MgScGaS4 (Imma)

MgScGaS4 was derived from MgScInS4 (Imma) by replacing In by Ga.

We optimised the atoms and lattice with plane-wave r2SCAN in our DFT code, keeping the symmetry. We then ran the hybrid HSE06 (our DFT code) on the result.

Computing times, on virtual CPUs of a shared AMD EPYC server
Method | k-points | One run
r2SCAN (our DFT code) | 4×4×4 | 65 s on 1 CPU
r2SCAN+rVV10 (our DFT code) | 4×4×4 | 37 s on 6 CPUs
HSE06 (our DFT code) | 3×3×3 | 38 s on 2 CPUs
DD-RSH-CAM (our DFT code) | 3×3×3 | 68 s on 2 CPUs
One run is the wall time to compute the 14-atom cell from scratch, at fixed geometry with those k-points, plus any analysis of its bands, orbitals and charges, which differs between methods. One run of DD-RSH-CAM (our DFT code) leaves out the run for its permittivity.

The formation energy's elemental references include the S8 molecule. For the thermal conductivity, force constants were fitted to randomly displaced supercells, with k-meshes of their own, for the phonons' Boltzmann equation with three-phonon, four-phonon and isotope scattering. The crystal is perfect, ordered and at its 0 K volume, and conduction and scattering by electrons are left out. With r2SCAN or PBEsol, half of about 90 measured crystals came within a fifth and nine in ten within a factor of 2, not counting the softest and most anharmonic, for which no value is given. Heat that tunnels between modes is added, by Wigner's formula. A random alloy can conduct several times less than an ordered one, and tens of times less if its masses differ widely. A learned potential lacks long-range dipole forces, and is typically 10 to 25% from DFT.

Property | r2SCAN | HSE06
Band gap (eV) | 0.80 | 1.40
Formation energy (eV/atom) | −1.566 | n/a
Volume per atom (Å³) | 20.14 | n/a
Mean lattice thermal conductivity at 300 K (W/(m K)) | 10.4 | n/a

In r2SCAN the gap is direct; the valence edge is mainly S p; the conduction edge is mainly Sc d and Ga s. Local-orbital LDA in the program CP2K disagrees on the band gap, giving 0.25 eV. LDA in the program VASP disagrees on the band gap, giving 0.25 eV. mBEEF in the program VASP has no result, as its relaxation didn't settle in 14 steps.

At 0 K, r2SCAN finds no imaginary vibration at the zone centre.

data_MgScGaS4
_symmetry_space_group_name_H-M 'Imma'
_symmetry_Int_Tables_number 74
_cell_length_a 7.341
_cell_length_b 7.364
_cell_length_c 10.43
_cell_angle_alpha 90
_cell_angle_beta 90
_cell_angle_gamma 90
loop_
_atom_site_label
_atom_site_fract_x
_atom_site_fract_y
_atom_site_fract_z
Mg1 0.25 0.25 0.25
S1 0 0.008 0.2456
S2 0.2459 0.25 0.0011
Sc1 0 0 0
Ga1 0 0.25 0.6327